Computed properties of W2MoO6 (P3m1)

This crystal was modelled from W2MoS6 (P3m1; itself made from WS2 by substitution) by replacing S by O.

Structure relaxed by r2SCAN+rVV10 in our DFT code. Also run on that structure: G0W0@PBEsol (VASP). Relaxed separately: rVV10 (our DFT code).

Computing times, on virtual CPUs of a shared Intel Xeon (Granite Rapids) server
Method | k-points | One run
r2SCAN+rVV10 (our DFT code) | 11×11×2 | 1.8 min on 1 CPU
r2SCAN+rVV10 (VASP) | 11×11×2 | not given
rVV10 (our DFT code) | 11×11×2 | 41 s on 1 CPU
r2SCAN (Quantum ESPRESSO) | 11×11×2 | not given
HSE06@PBE (GPAW) | 6×6×1 | not given
G0W0@PBEsol (VASP) | 5×5×1 | not given
One run is the wall time to compute the 9-atom cell from scratch, at fixed geometry with those k-points, plus any analysis of its bands, orbitals and charges, which differs between methods.

The G0W0@PBEsol k-mesh misses a band edge, which was reached by a step of 0.61 eV along the r2SCAN+rVV10 bands. Spin-orbit coupling is left out of the properties listed below, though the crystal holds W.

The crystal is trigonal (P3m1). Its primitive cell in fractional coordinates:
a, b, c = 2.808, 2.808, 14.818 Å; α, β, γ = 90°, 90°, 120°
O 0 0 0.5829
O 0 0 0.7483
O 0.6667 0.3333 0.917
O 0.6667 0.3333 0.0824
O 0.3333 0.6667 0.2507
O 0.3333 0.6667 0.4146
Mo 0.6667 0.3333 0.3327
W 0 0 0.9997
W 0.3333 0.6667 0.6656

Mo has 6 O at 2.03 Å; W has 6 O at 2.03 Å.

Band gap (eV): r2SCAN+rVV10 gives 0.41, G0W0@PBEsol gives 1.14, rVV10 gives 0.24
Formation energy (eV/atom): r2SCAN+rVV10 gives −2.087, rVV10 gives −2.017
Volume per atom (Å³): r2SCAN+rVV10 gives 11.24, rVV10 gives 11.64
Bulk modulus (GPa): rVV10 gives 110
Harmonic-mean electron mass (m_e): r2SCAN+rVV10 gives 0.628
Harmonic-mean hole mass (m_e): r2SCAN+rVV10 gives 0.49

In r2SCAN+rVV10 the gap is indirect; the valence edge is mainly O p and W d; the conduction edge is mainly Mo d. mBJ in the program VASP has no result, as it failed a test of convergence.

At 0 K, rVV10 finds no imaginary vibration at the zone centre.